Relaxed structures: WS2

In a sheet of WS2, every W atom was replaced by Nb, Mo, Sn or Ta. Each began in the structure of WS2, and the atoms and the in-plane lattice relaxed within its symmetry.

A sheet of WS2, relaxed in PBEsol (GPAW):
3
Lattice="3.1459 0 0 -1.573 2.7244 0 0 0 16.1453" pbc="T T F"
S 1.573 0.908 6.504
W 0 0 8.072
S 1.573 0.908 9.641

A sheet of WS2, relaxed in PBE (SIESTA):
3
Lattice="3.1952 0 0 -1.5976 2.7671 0 0 0 16.1453" pbc="T T F"
S 1.598 0.922 6.491
W 0 0 8.072
S 1.598 0.922 9.654

A sheet of NbS2, relaxed in PBEsol (GPAW):
3
Lattice="3.2994 0 0 -1.6497 2.8574 0 0 0 16.1792" pbc="T T F"
S 1.65 0.952 6.532
Nb 0 0 8.09
S 1.65 0.952 9.647

A sheet of NbS2, relaxed in PBE (SIESTA):
3
Lattice="3.3511 0 0 -1.6756 2.9021 0 0 0 16.1792" pbc="T T F"
S 1.676 0.967 6.519
Nb 0 0 8.09
S 1.676 0.967 9.66

A sheet of MoS2, relaxed in PBEsol (GPAW):
3
Lattice="3.1403 0 0 -1.5701 2.7195 0 0 0 16.14" pbc="T T F"
S 1.57 0.907 6.51
Mo 0 0 8.07
S 1.57 0.907 9.63

A sheet of MoS2, relaxed in PBE (SIESTA):
3
Lattice="3.1917 0 0 -1.5958 2.7641 0 0 0 16.14" pbc="T T F"
S 1.596 0.921 6.497
Mo 0 0 8.07
S 1.596 0.921 9.643

A sheet of SnS2, unstable to distortion according to a learned potential, relaxed in PBEsol (GPAW):
3
Lattice="3.5574 0 0 -1.7787 3.0808 0 0 0 16.1923" pbc="T T F"
S 1.779 1.027 6.492
Sn 0 0 8.096
S 1.779 1.027 9.7

A sheet of SnS2, unstable to distortion according to a learned potential, relaxed in PBE (SIESTA):
3
Lattice="3.6435 0 0 -1.8217 3.1553 0 0 0 16.1923" pbc="T T F"
S 1.822 1.052 6.46
Sn 0 0 8.096
S 1.822 1.052 9.732

A sheet of TaS2, relaxed in rev-vdW-DF2 (VASP):
3
Lattice="3.3204 0 0 -1.6602 2.8755 0 0 0 16.1792" pbc="T T F"
S 1.66 0.959 6.523
Ta 0 0 8.09
S 1.66 0.959 9.657

A sheet of SnS2, held on the lattice of WS2, relaxed in PBEsol (GPAW):
3
Lattice="3.146 0 0 -1.573 2.7245 0 0 0 16.1453" pbc="T T F"
S 1.573 0.908 6.332
Sn 0 0 8.072
S 1.573 0.908 9.813

A sheet of SnS2, held on the lattice of WS2, relaxed in PBE (SIESTA):
3
Lattice="3.1952 0 0 -1.5976 2.7671 0 0 0 16.1453" pbc="T T F"
S 1.598 0.922 6.301
Sn 0 0 8.072
S 1.598 0.922 9.844
